Relaxed structures: ScInO3

In ScInO3, every In atom was replaced by Al or Ga. Each began in the structure of ScInO3, and the atoms and the lattice relaxed within its symmetry.

ScInO3 (P63/mmc), relaxed in r2SCAN (VASP):
{"group": "P6_3/mmc", "cell": {"a": 3.444, "c": 12.555}, "sites": [["In", "2a", 0, 0, 0], ["O", "2b", 0, 0, 0.25], ["O", "4f", "1/3", "2/3", 0.5813], ["Sc", "2d", "1/3", "2/3", 0.75]]}

ScAlO3 (P63/mmc), unstable to distortion according to a learned potential, relaxed in PBEsol (VASP):
{"group": "P6_3/mmc", "cell": {"a": 3.26, "c": 12.063}, "sites": [["Al", "2a", 0, 0, 0], ["O", "2b", 0, 0, 0.25], ["O", "4f", "1/3", "2/3", 0.5728], ["Sc", "2d", "1/3", "2/3", 0.75]]}

ScAlO3 (P63/mmc), unstable to distortion according to a learned potential, relaxed in r2SCAN (VASP):
{"group": "P6_3/mmc", "cell": {"a": 3.262, "c": 12.121}, "sites": [["Al", "2a", 0, 0, 0], ["O", "2b", 0, 0, 0.25], ["O", "4f", "1/3", "2/3", 0.5726], ["Sc", "2d", "1/3", "2/3", 0.75]]}

ScAlO3 (P63/mmc), unstable to distortion according to a learned potential, relaxed in LDA (CP2K):
{"group": "P6_3/mmc", "cell": {"a": 3.232, "c": 11.931}, "sites": [["Al", "2a", 0, 0, 0], ["O", "2b", 0, 0, 0.25], ["O", "4f", "1/3", "2/3", 0.5731], ["Sc", "2d", "1/3", "2/3", 0.75]]}

ScGaO3 (P63/mmc), relaxed in PBEsol (VASP):
{"group": "P6_3/mmc", "cell": {"a": 3.304, "c": 12.238}, "sites": [["Ga", "2a", 0, 0, 0], ["O", "2b", 0, 0, 0.25], ["O", "4f", "1/3", "2/3", 0.5754], ["Sc", "2d", "1/3", "2/3", 0.75]]}

ScGaO3 (P63/mmc), relaxed in r2SCAN (VASP):
{"group": "P6_3/mmc", "cell": {"a": 3.311, "c": 12.275}, "sites": [["Ga", "2a", 0, 0, 0], ["O", "2b", 0, 0, 0.25], ["O", "4f", "1/3", "2/3", 0.5751], ["Sc", "2d", "1/3", "2/3", 0.75]]}

ScGaO3 (P63/mmc), relaxed in LDA (CP2K):
{"group": "P6_3/mmc", "cell": {"a": 3.276, "c": 12.103}, "sites": [["Ga", "2a", 0, 0, 0], ["O", "2b", 0, 0, 0.25], ["O", "4f", "1/3", "2/3", 0.5756], ["Sc", "2d", "1/3", "2/3", 0.75]]}

ScGaO3 (P63/mmc), held on the lattice of ScInO3, relaxed in PBEsol (VASP):
{"group": "P6_3/mmc", "cell": {"a": 3.431, "c": 12.535}, "sites": [["Ga", "2a", 0, 0, 0], ["O", "2b", 0, 0, 0.25], ["O", "4f", "1/3", "2/3", 0.5751], ["Sc", "2d", "1/3", "2/3", 0.75]]}

ScGaO3 (P63/mmc), held on the lattice of ScInO3, relaxed in r2SCAN (VASP):
{"group": "P6_3/mmc", "cell": {"a": 3.445, "c": 12.555}, "sites": [["Ga", "2a", 0, 0, 0], ["O", "2b", 0, 0, 0.25], ["O", "4f", "1/3", "2/3", 0.5747], ["Sc", "2d", "1/3", "2/3", 0.75]]}

ScGaO3 (P63/mmc), held on the lattice of ScInO3, relaxed in LDA (CP2K):
{"group": "P6_3/mmc", "cell": {"a": 3.405, "c": 12.411}, "sites": [["Ga", "2a", 0, 0, 0], ["O", "2b", 0, 0, 0.25], ["O", "4f", "1/3", "2/3", 0.5753], ["Sc", "2d", "1/3", "2/3", 0.75]]}
